Relaxed structures: LiBa4Sb3O12

In LiBa4Sb3O12, one Ba atom in 8 was replaced by Sr or Y. All runs used one cell of 40 atoms, in which the atoms and the lattice relaxed.

LiBa4Sb3O12 (Im-3m), relaxed in r2SCAN:
{"group": "Im-3m", "cell": {"a": 8.239}, "sites": [["Ba", "8c", 0.25, 0.25, 0.25], ["Li", "2a", 0, 0, 0], ["O", "12d", 0, 0.25, 0.5], ["O", "12e", 0, 0, 0.269], ["Sb", "6b", 0, 0, 0.5]]}

LiBa4Sb3O12 (Im-3m), relaxed in PBEsol:
{"group": "Im-3m", "cell": {"a": 8.212}, "sites": [["Ba", "8c", 0.25, 0.25, 0.25], ["Li", "2a", 0, 0, 0], ["O", "12d", 0, 0.25, 0.5], ["O", "12e", 0, 0, 0.2671], ["Sb", "6b", 0, 0, 0.5]]}

Sr substituting for Ba in LiBa4Sb3O12 (Im-3m), 1 in 8, relaxed in r2SCAN:
{"group": "R-3m", "cell": {"a": 11.603, "c": 14.267}, "sites": [["Ba", "3b", 0, 0, 0.5], ["Ba", "9d", 0, 0.5, 0.5], ["Ba", "9e", 0, 0.5, 0], ["Li", "6c", 0, 0, 0.2445], ["O", "18f", 0, 0.2461, 0], ["O", "18g", 0, 0.2518, 0.5], ["O", "18h", 0.0879, 0.1757, 0.1592], ["O", "18h", 0.0902, 0.1804, 0.6599], ["Sb", "18h", 0.0021, 0.5011, 0.7499], ["Sr", "3a", 0, 0, 0]]}

Sr substituting for Ba in LiBa4Sb3O12 (Im-3m), 1 in 8, relaxed in PBEsol:
{"group": "R-3m", "cell": {"a": 11.569, "c": 14.221}, "sites": [["Ba", "3b", 0, 0, 0.5], ["Ba", "9d", 0, 0.5, 0.5], ["Ba", "9e", 0, 0.5, 0], ["Li", "6c", 0, 0, 0.2459], ["O", "18f", 0, 0.2463, 0], ["O", "18g", 0, 0.2516, 0.5], ["O", "18h", 0.0875, 0.1749, 0.16], ["O", "18h", 0.0894, 0.1789, 0.6606], ["Sb", "18h", 0.0018, 0.5009, 0.75], ["Sr", "3a", 0, 0, 0]]}

Y substituting for Ba in LiBa4Sb3O12 (Im-3m), 1 in 8, spin-polarized, relaxed in r2SCAN:
{"group": "R3", "cell": {"a": 11.634, "c": 14.372}, "sites": [["Ba", "3a", 0, 0, 0.7434], ["Ba", "9b", 0.0029, 0.5025, 0.2497], ["Ba", "9b", 0.1696, 0.827, 0.0837], ["Li", "3a", 0, 0, 0.4827], ["Li", "3a", 0, 0, 0.9816], ["O", "9b", 0.002, 0.2193, 0.2484], ["O", "9b", 0.0026, 0.7567, 0.7506], ["O", "9b", 0.0048, 0.2669, 0.7487], ["O", "9b", 0.0769, 0.6683, 0.919], ["O", "9b", 0.0772, 0.1809, 0.9121], ["O", "9b", 0.0834, 0.9036, 0.4183], ["O", "9b", 0.1645, 0.0951, 0.0971], ["O", "9b", 0.1831, 0.0816, 0.5914], ["Sb", "9b", 0.0063, 0.5032, 0.0006], ["Sb", "9b", 0.1674, 0.8322, 0.8342], ["Y", "3a", 0, 0, 0.2028]]}

Y substituting for Ba in LiBa4Sb3O12 (Im-3m), 1 in 8, spin-polarized, relaxed in PBEsol:
{"group": "R3", "cell": {"a": 11.613, "c": 14.302}, "sites": [["Ba", "3a", 0, 0, 0.743], ["Ba", "9b", 0.003, 0.5027, 0.2496], ["Ba", "9b", 0.1688, 0.8257, 0.0839], ["Li", "3a", 0, 0, 0.484], ["Li", "3a", 0, 0, 0.9825], ["O", "9b", 0.0023, 0.7617, 0.7506], ["O", "9b", 0.0028, 0.2111, 0.2475], ["O", "9b", 0.0054, 0.2721, 0.7478], ["O", "9b", 0.0705, 0.6691, 0.9198], ["O", "9b", 0.0717, 0.1813, 0.9127], ["O", "9b", 0.0807, 0.9005, 0.4201], ["O", "9b", 0.1638, 0.1, 0.0961], ["O", "9b", 0.1828, 0.0774, 0.5905], ["Sb", "9b", 0.0065, 0.5031, 0.0007], ["Sb", "9b", 0.1678, 0.8321, 0.834], ["Y", "3a", 0, 0, 0.2025]]}
